Relaxed structures: Ti3AlC

In Ti3AlC, one Al atom in 8 was replaced by Mg or Bi. All runs used one cell of 40 atoms, in which the atoms and the lattice relaxed.

Mg substituting for Al in Ti3AlC (Pm-3m), 1 in 8, relaxed in r2SCAN:
{"group": "Pm-3m", "cell": {"a": 8.352}, "sites": [["Al", "1b", 0.5, 0.5, 0.5], ["Al", "3c", 0, 0.5, 0.5], ["Al", "3d", 0, 0, 0.5], ["C", "8g", 0.2491, 0.2491, 0.2491], ["Mg", "1a", 0, 0, 0], ["Ti", "12i", 0, 0.2547, 0.2547], ["Ti", "12j", 0.2524, 0.2524, 0.5]]}

Mg substituting for Al in Ti3AlC (Pm-3m), 1 in 8, relaxed in PBEsol:
{"group": "Pm-3m", "cell": {"a": 8.299}, "sites": [["Al", "1b", 0.5, 0.5, 0.5], ["Al", "3c", 0, 0.5, 0.5], ["Al", "3d", 0, 0, 0.5], ["C", "8g", 0.2492, 0.2492, 0.2492], ["Mg", "1a", 0, 0, 0], ["Ti", "12i", 0, 0.2547, 0.2547], ["Ti", "12j", 0.2523, 0.2523, 0.5]]}

Mg substituting for Al in Ti3AlC (Pm-3m), 1 in 8, relaxed in r2SCAN+SOC:
{"group": "Pm-3m", "cell": {"a": 8.352}, "sites": [["Al", "1b", 0.5, 0.5, 0.5], ["Al", "3c", 0, 0.5, 0.5], ["Al", "3d", 0, 0, 0.5], ["C", "8g", 0.2491, 0.2491, 0.2491], ["Mg", "1a", 0, 0, 0], ["Ti", "12i", 0, 0.2547, 0.2547], ["Ti", "12j", 0.2524, 0.2524, 0.5]]}

Bi substituting for Al in Ti3AlC (Pm-3m), 1 in 8, relaxed in r2SCAN:
{"group": "Pm-3m", "cell": {"a": 8.359}, "sites": [["Al", "1b", 0.5, 0.5, 0.5], ["Al", "3c", 0, 0.5, 0.5], ["Al", "3d", 0, 0, 0.5], ["Bi", "1a", 0, 0, 0], ["C", "8g", 0.2503, 0.2503, 0.2503], ["Ti", "12i", 0, 0.2559, 0.2559], ["Ti", "12j", 0.252, 0.252, 0.5]]}

Bi substituting for Al in Ti3AlC (Pm-3m), 1 in 8, relaxed in PBEsol:
{"group": "Pm-3m", "cell": {"a": 8.304}, "sites": [["Al", "1b", 0.5, 0.5, 0.5], ["Al", "3c", 0, 0.5, 0.5], ["Al", "3d", 0, 0, 0.5], ["Bi", "1a", 0, 0, 0], ["C", "8g", 0.2503, 0.2503, 0.2503], ["Ti", "12i", 0, 0.2553, 0.2553], ["Ti", "12j", 0.2517, 0.2517, 0.5]]}

Bi substituting for Al in Ti3AlC (Pm-3m), 1 in 8, relaxed in r2SCAN+SOC:
{"group": "Pm-3m", "cell": {"a": 8.359}, "sites": [["Al", "1b", 0.5, 0.5, 0.5], ["Al", "3c", 0, 0.5, 0.5], ["Al", "3d", 0, 0, 0.5], ["Bi", "1a", 0, 0, 0], ["C", "8g", 0.2503, 0.2503, 0.2503], ["Ti", "12i", 0, 0.2559, 0.2559], ["Ti", "12j", 0.252, 0.252, 0.5]]}
